Relaxed structures: In3SbPAs

In In3SbPAs, every In atom was replaced by Al or Ga. Each began in the structure of In3SbPAs, and the atoms and the lattice relaxed within its symmetry.

Ga3SbPAs (P3m1), held on the lattice of In3SbPAs, relaxed in PBE (VASP):
{"group": "P3m1", "cell": {"a": 4.425, "c": 10.876}, "sites": [["As", "1b", "1/3", "2/3", 0.7602], ["Ga", "1a", 0, 0, 0.6815], ["Ga", "1b", "1/3", "2/3", 0.0067], ["Ga", "1c", "2/3", "1/3", 0.3108], ["P", "1c", "2/3", "1/3", 0.08], ["Sb", "1a", 0, 0, 0.4108]]}
